Relaxed structures: MgAgZn2

In MgAgZn2, every Mg atom was replaced by Li, Ca or Cd. Each began in the structure of MgAgZn2, and the atoms and the lattice relaxed within its symmetry.

LiAgZn2 (Fm-3m), relaxed in PBEsol (GPAW):
{"group": "Fm-3m", "cell": {"a": 6.138}, "sites": [["Ag", "4b", 0, 0, 0.5], ["Li", "4a", 0, 0, 0], ["Zn", "8c", 0.25, 0.25, 0.25]]}

CdAgZn2 (Fm-3m), held on the lattice of MgAgZn2, relaxed in PBEsol (GPAW):
{"group": "Fm-3m", "cell": {"a": 6.313}, "sites": [["Ag", "4b", 0, 0, 0.5], ["Cd", "4a", 0, 0, 0], ["Zn", "8c", 0.25, 0.25, 0.25]]}
